Relaxed structures: Ta2W2S7Se

In Ta2W2S7Se, one S atom in 21 (site 7 of 7) was replaced by P, As or Sb. All runs used one cell of 36 atoms, in which the atoms and the lattice relaxed.

Ta2W2S7Se (Cm), relaxed in rVV10:
{"group": "Cm", "cell": {"a": 15.635, "b": 3.305, "c": 11.459, "beta": 127.47}, "sites": [["S", "2a", 0.1255, 0, 0.9371], ["S", "2a", 0.1263, 0, 0.4416], ["S", "2a", 0.1268, 0.5, 0.6937], ["S", "2a", 0.1273, 0.5, 0.1817], ["S", "2a", 0.3705, 0, 0.4816], ["S", "2a", 0.3744, 0.5, 0.7281], ["S", "2a", 0.3767, 0.5, 0.2328], ["Se", "2a", 0.3587, 0, 0.9608], ["Ta", "2a", 0.0027, 0.5, 0.2437], ["Ta", "2a", 0.4991, 0.5, 0.5069], ["W", "2a", 0.0001, 0, 0.9968], ["W", "2a", 0.4997, 0, 0.7517]]}

Ta2W2S7Se (Cm), relaxed in HSE06+D3(BJ):
{"group": "Cm", "cell": {"a": 15.054, "b": 3.21, "c": 11.137, "beta": 127.95}, "sites": [["S", "2a", 0.1292, 0, 0.9403], ["S", "2a", 0.1293, 0, 0.4453], ["S", "2a", 0.1302, 0.5, 0.6972], ["S", "2a", 0.1327, 0.5, 0.1852], ["S", "2a", 0.3657, 0, 0.4784], ["S", "2a", 0.3702, 0.5, 0.7254], ["S", "2a", 0.3738, 0.5, 0.2301], ["Se", "2a", 0.3552, 0, 0.9569], ["Ta", "2a", 0.0032, 0.5, 0.2408], ["Ta", "2a", 0.4986, 0.5, 0.5075], ["W", "2a", 0.0005, 0, 0.9973], ["W", "2a", 0.4993, 0, 0.7522]]}

P substituting for S (site 7 of 7) in Ta2W2S7Se (Cm), 1 in 21, relaxed in r2SCAN+D3(BJ):
36
Lattice="7.7245 -4.8969 -0.2971 7.7245 4.8969 -0.2971 1.1977 -4.8969 8.9556" pbc="T T T"
W 15.416 -0.002 -0.571
W 7.708 -1.632 -0.266
W 7.691 1.634 -0.274
Se 9.645 -3.266 -0.03
Se 9.645 0.001 -0.03
Se 9.625 3.265 -0.032
S 13.105 0.005 0.079
S 5.388 -1.632 0.369
S 5.38 1.627 0.376
W 13.826 -1.632 1.709
W 6.112 -3.259 2.005
W 6.112 -0.005 2.005
S 7.877 -4.901 2.138
S 7.891 -1.632 2.138
S 7.877 1.636 2.138
S 11.491 -1.632 2.321
S 3.778 -3.265 2.619
S 3.778 0 2.619
Ta 12.25 -3.261 3.965
S 14.065 -1.632 4.12
Ta 4.526 -4.9 4.263
Ta 4.523 -1.632 4.257
S 6.339 -3.263 4.419
S 6.339 -0.002 4.419
S 9.866 -6.529 4.656
S 9.87 -3.285 4.65
S 9.87 0.021 4.65
Ta 10.463 -4.91 6.424
S 12.343 -3.272 6.422
Ta 10.467 -1.632 6.377
S 4.618 -4.889 6.719
Ta 2.739 -3.252 6.721
S 4.628 -1.632 6.721
S 8.142 -8.153 7.054
S 8.142 -4.906 7.054
P 8.14 -1.632 7.069

P substituting for S (site 7 of 7) in Ta2W2S7Se (Cm), 1 in 21, relaxed in rVV10:
36
Lattice="7.7943 -4.965 -0.3271 7.7943 4.965 -0.3271 1.1776 -4.965 9.0541" pbc="T T T"
W 15.552 0 -0.635
W 7.771 -1.655 -0.293
W 7.758 1.655 -0.308
Se 9.748 -3.31 -0.057
Se 9.748 0 -0.057
Se 9.729 3.31 -0.06
S 13.209 0.006 0.027
S 5.419 -1.655 0.35
S 5.414 1.649 0.354
W 13.944 -1.655 1.68
W 6.159 -3.304 2.008
W 6.159 -0.006 2.008
S 7.952 -4.968 2.141
S 7.964 -1.655 2.145
S 7.952 1.658 2.141
S 11.577 -1.655 2.304
S 3.792 -3.311 2.635
S 3.792 0.001 2.635
Ta 12.344 -3.305 3.976
S 14.189 -1.655 4.128
Ta 4.55 -4.97 4.303
Ta 4.546 -1.655 4.297
S 6.39 -3.308 4.459
S 6.39 -0.002 4.459
S 9.921 -6.62 4.671
S 9.927 -3.33 4.658
S 9.927 0.02 4.658
Ta 10.538 -4.972 6.449
Ta 10.541 -1.655 6.402
S 12.443 -3.317 6.465
S 4.649 -4.958 6.792
Ta 2.744 -3.303 6.776
S 4.653 -1.655 6.795
S 8.181 -8.264 7.095
S 8.181 -4.976 7.095
P 8.18 -1.655 7.108

P substituting for S (site 7 of 7) in Ta2W2S7Se (Cm), 1 in 21, relaxed in HSE06+D3(BJ):
36
Lattice="7.4787 -4.8244 -0.3889 7.4787 4.8244 -0.3889 1.0446 -4.8244 8.7332" pbc="T T T"
W 14.914 -0.004 -0.762
W 7.457 -1.608 -0.366
W 7.435 1.612 -0.373
Se 9.382 -3.219 -0.113
Se 9.382 0.003 -0.113
S 12.625 0.006 -0.124
Se 9.358 3.216 -0.122
S 5.155 -1.608 0.256
S 5.146 1.602 0.265
W 13.362 -1.608 1.491
W 5.894 -3.21 1.879
W 5.894 -0.006 1.879
S 7.653 -4.828 2.018
S 7.666 -1.608 2.018
S 7.653 1.612 2.018
S 11.042 -1.608 2.089
S 3.576 -3.216 2.48
S 3.576 0 2.48
Ta 11.812 -3.213 3.72
S 13.625 -1.608 3.883
Ta 4.334 -4.828 4.109
Ta 4.334 -1.608 4.103
S 6.145 -3.214 4.277
S 6.145 -0.003 4.277
S 9.448 -6.433 4.386
S 9.446 -3.238 4.379
S 9.446 0.021 4.379
Ta 10.035 -1.608 6.096
Ta 10.032 -4.839 6.152
S 11.906 -3.221 6.155
S 4.427 -4.819 6.544
Ta 2.554 -3.202 6.541
S 4.45 -1.608 6.548
S 7.723 -8.032 6.741
S 7.723 -4.834 6.741
P 7.71 -1.608 6.755

As substituting for S (site 7 of 7) in Ta2W2S7Se (Cm), 1 in 21, relaxed in r2SCAN+D3(BJ):
36
Lattice="7.7451 -4.8981 -0.2819 7.7451 4.8981 -0.2819 1.2189 -4.8981 8.9688" pbc="T T T"
W 7.725 -4.886 -0.255
W 7.725 1.62 -0.255
W 7.729 -1.633 -0.234
Se 9.666 -3.264 -0.006
Se 9.666 -0.002 -0.006
Se 9.645 3.265 -0.009
S 13.156 0.008 0.103
S 5.41 -1.633 0.39
S 5.411 1.625 0.385
W 13.878 -1.633 1.73
W 6.133 -3.262 2.021
W 6.133 -0.003 2.021
S 7.904 -4.899 2.157
S 7.907 -1.633 2.167
S 7.904 1.633 2.157
S 11.542 -1.633 2.34
S 3.794 -3.268 2.633
S 3.794 0.003 2.633
Ta 12.291 -3.257 3.996
S 14.113 -1.633 4.139
Ta 4.546 -4.907 4.278
Ta 4.533 -1.633 4.268
S 6.35 -3.262 4.433
S 6.35 -0.004 4.433
S 9.897 -6.531 4.705
S 9.918 -3.272 4.686
S 9.918 0.007 4.686
Ta 10.52 -4.877 6.446
Ta 10.532 -1.633 6.446
S 12.407 -3.265 6.451
S 4.662 -4.898 6.733
Ta 2.775 -3.287 6.728
S 4.629 -1.633 6.738
As 8.04 -1.633 6.972
S 8.197 -8.15 7.094
S 8.197 -4.912 7.094

As substituting for S (site 7 of 7) in Ta2W2S7Se (Cm), 1 in 21, relaxed in rVV10:
36
Lattice="7.8143 -4.9656 -0.3087 7.8143 4.9656 -0.3087 1.2025 -4.9656 9.0702" pbc="T T T"
W 7.794 -4.954 -0.285
W 7.794 -1.655 -0.26
W 7.794 1.644 -0.285
Se 9.769 -3.308 -0.029
Se 9.769 -0.003 -0.029
Se 9.75 3.31 -0.029
S 13.259 0.008 0.058
S 5.442 -1.655 0.373
S 5.445 1.647 0.367
W 13.998 -1.655 1.707
W 6.18 -3.306 2.027
W 6.18 -0.004 2.027
S 7.98 -4.965 2.166
S 7.982 -1.655 2.176
S 7.98 1.654 2.166
S 11.629 -1.655 2.331
S 3.809 -3.314 2.651
S 3.809 0.004 2.651
Ta 12.384 -3.302 4.014
S 14.235 -1.655 4.152
Ta 4.57 -4.974 4.323
Ta 4.554 -1.655 4.31
S 6.401 -3.306 4.474
S 6.401 -0.004 4.474
S 9.952 -6.621 4.726
S 9.975 -3.313 4.704
S 9.975 0.003 4.704
Ta 10.598 -4.939 6.476
S 12.511 -3.307 6.502
Ta 10.612 -1.655 6.486
S 4.697 -4.969 6.81
Ta 2.784 -3.337 6.785
S 4.656 -1.655 6.813
As 8.063 -1.655 7.004
S 8.241 -8.262 7.142
S 8.241 -4.979 7.142

As substituting for S (site 7 of 7) in Ta2W2S7Se (Cm), 1 in 21, relaxed in HSE06+D3(BJ):
36
Lattice="7.4963 -4.8239 -0.3692 7.4963 4.8239 -0.3692 1.0707 -4.8239 8.7515" pbc="T T T"
W 7.474 -4.809 -0.346
W 7.475 -1.608 -0.326
W 7.474 1.593 -0.346
Se 9.399 -3.214 -0.086
Se 9.399 -0.002 -0.086
S 12.675 0.007 -0.093
Se 9.385 3.216 -0.089
S 5.176 -1.608 0.284
S 5.179 1.601 0.276
W 13.413 -1.608 1.52
W 5.913 -3.214 1.901
W 5.913 -0.002 1.901
S 7.68 -4.824 2.045
S 7.68 1.608 2.045
S 7.68 -1.608 2.055
S 11.09 -1.608 2.114
S 3.592 -3.221 2.498
S 3.592 0.005 2.498
Ta 11.848 -3.2 3.762
S 13.671 -1.608 3.912
Ta 4.352 -4.839 4.131
Ta 4.338 -1.608 4.114
S 6.152 -3.211 4.295
S 6.152 -0.005 4.295
S 9.471 -6.432 4.445
S 9.489 -3.22 4.421
S 9.489 0.004 4.421
Ta 10.09 -4.793 6.177
S 11.972 -3.215 6.193
Ta 10.098 -1.608 6.183
Ta 2.593 -3.247 6.546
S 4.476 -4.825 6.562
S 4.438 -1.608 6.567
As 7.619 -1.608 6.664
S 7.78 -8.028 6.795
S 7.78 -4.836 6.795

Sb substituting for S (site 7 of 7) in Ta2W2S7Se (Cm), 1 in 21, relaxed in r2SCAN+D3(BJ):
36
Lattice="7.7987 -4.8947 -0.2166 7.7987 4.8947 -0.2166 1.3056 -4.8947 9.0375" pbc="T T T"
W 7.814 -4.873 -0.163
W 7.814 1.61 -0.163
W 7.789 -1.632 -0.149
Se 9.731 -3.252 0.076
Se 9.731 -0.011 0.076
Se 9.721 3.263 0.084
S 13.282 0.001 0.223
S 5.483 1.63 0.44
S 5.466 -1.632 0.453
W 14.012 -1.632 1.849
W 6.189 -3.261 2.081
W 6.189 -0.002 2.081
S 7.976 -4.888 2.244
S 7.961 -1.632 2.249
S 7.976 1.625 2.244
S 11.67 -1.632 2.457
S 3.845 -3.276 2.689
S 3.845 0.013 2.689
Ta 12.397 -3.248 4.132
Ta 12.397 -0.015 4.132
Ta 4.565 -1.632 4.322
S 14.227 -1.632 4.256
S 6.391 -3.257 4.483
S 6.391 -0.006 4.483
S 10.035 -3.258 4.846
S 10.035 -0.005 4.846
S 10.001 -6.526 4.861
Ta 10.684 -4.845 6.573
S 12.575 -3.254 6.591
Ta 10.724 -1.632 6.624
S 4.776 -4.904 6.808
Ta 2.885 -3.313 6.789
S 4.694 -1.632 6.795
Sb 7.957 -1.632 6.909
S 8.365 -8.147 7.246
S 8.365 -4.905 7.246

Sb substituting for S (site 7 of 7) in Ta2W2S7Se (Cm), 1 in 21, relaxed in rVV10:
36
Lattice="7.8689 -4.9624 -0.2409 7.8689 4.9624 -0.2409 1.2923 -4.9624 9.1446" pbc="T T T"
W 7.887 -4.945 -0.184
W 7.859 -1.654 -0.175
W 7.887 1.637 -0.184
Se 9.838 -3.298 0.055
Se 9.838 -0.01 0.055
Se 9.835 3.308 0.069
S 13.389 0.001 0.185
S 5.502 -1.654 0.436
S 5.52 1.654 0.426
W 14.136 -1.654 1.833
W 6.238 -3.306 2.089
W 6.238 -0.002 2.089
S 8.055 -4.954 2.259
S 8.038 -1.654 2.259
S 8.055 1.645 2.259
S 11.759 -1.654 2.454
S 3.86 -3.322 2.707
S 3.86 0.014 2.707
Ta 12.492 -3.295 4.154
Ta 12.492 -0.013 4.154
S 14.351 -1.654 4.277
Ta 4.586 -1.654 4.364
S 6.442 -3.303 4.526
S 6.442 -0.005 4.526
S 10.059 -6.617 4.886
S 10.096 -3.299 4.87
S 10.096 -0.009 4.87
Ta 10.762 -4.909 6.612
S 12.681 -3.298 6.647
Ta 10.805 -1.654 6.675
S 4.812 -4.973 6.888
Ta 2.893 -3.362 6.853
S 4.721 -1.654 6.871
Sb 7.985 -1.654 6.95
S 8.412 -8.263 7.306
S 8.412 -4.97 7.306

Sb substituting for S (site 7 of 7) in Ta2W2S7Se (Cm), 1 in 21, relaxed in HSE06+D3(BJ):
36
Lattice="7.5397 -4.8186 -0.3056 7.5397 4.8186 -0.3056 1.1531 -4.8186 8.8164" pbc="T T T"
W 7.56 -4.795 -0.253
W 7.56 1.583 -0.253
W 7.529 -1.606 -0.247
Se 9.46 -3.201 -0.006
Se 9.46 -0.012 -0.006
S 12.783 0 0.022
Se 9.457 3.212 0.006
S 5.223 -1.606 0.34
S 5.244 1.606 0.328
W 13.528 -1.606 1.638
W 5.961 -3.21 1.956
W 5.961 -0.002 1.956
S 7.744 -4.81 2.133
S 7.728 -1.606 2.132
S 7.744 1.598 2.133
S 11.198 -1.606 2.224
S 3.632 -3.231 2.547
S 3.632 0.019 2.547
Ta 11.935 -3.188 3.893
Ta 11.935 -0.024 3.893
S 13.768 -1.606 4.027
Ta 4.352 -1.606 4.163
S 6.18 -3.205 4.34
S 6.18 -0.007 4.34
S 9.548 -6.425 4.59
S 9.584 -3.205 4.578
S 9.584 -0.007 4.578
Ta 10.231 -4.767 6.303
S 12.125 -3.206 6.33
Ta 10.286 -1.606 6.348
S 4.585 -4.825 6.636
Ta 2.691 -3.264 6.608
S 4.496 -1.606 6.614
Sb 7.54 -1.606 6.618
S 7.926 -8.022 6.942
S 7.926 -4.827 6.942
